Crystal record: TiMo3S6Se2 (Cm)

The starting structure is that of MoS2 (R3m), with 1/4 of the S replaced by Se and 1/4 of the Mo replaced by Ti in one ordered arrangement.

Method
PBE+D3(BJ): plane-wave DFT (GPAW), gave the structure
PET-MAD-S 1.6+D3(BJ): machine-learned potential, relaxed for itself

Computing times, on virtual CPUs of a shared server
Method | k-points | One run
PBE+D3(BJ) (GPAW) | 4×4×4 | 3 min on 6 CPUs
PET-MAD-S 1.6+D3(BJ) | n/a | under 1 s on 1 CPU
One run is the wall time to compute the 12-atom cell from scratch, at fixed geometry with those k-points, plus any analysis of its bands, orbitals and charges, which differs between methods.

The formation energy's elemental references include the S8 molecule.

Structure
The crystal is monoclinic, Cm (No. 8), with a = 11.184 Å, b = 6.466 Å, c = 6.151 Å, β = 107.4°. Its sites are S 2a (0.2891, 0, 0.733), 2a (0.3756, 0, 0.256), 4b (0.0413, 0.249, 0.741), 2a (0.7891, 0, 0.734), 2a (0.8757, 0, 0.259); Ti 2a (0.4967, 0, 0.993); Se 4b (0.1295, 0.251, 0.282); Mo 2a (0.9967, 0, 0.996), 4b (0.2517, 0.249, 0.996). Ti has 4 S at 2.39 to 2.40 and 2 Se at 2.53 Å.

Properties
Formation energy (eV/atom): PBE+D3(BJ) gives −0.956, PET-MAD-S 1.6+D3(BJ) gives −1.071
Volume per atom (Å³): PBE+D3(BJ) gives 17.69, PET-MAD-S 1.6+D3(BJ) gives 18.70
Bulk modulus (GPa): PET-MAD-S 1.6+D3(BJ) gives 42

It has no band gap in PBE+D3(BJ).

Stability
At 0 K, PET-MAD-S 1.6+D3(BJ) finds no imaginary vibration at the zone centre.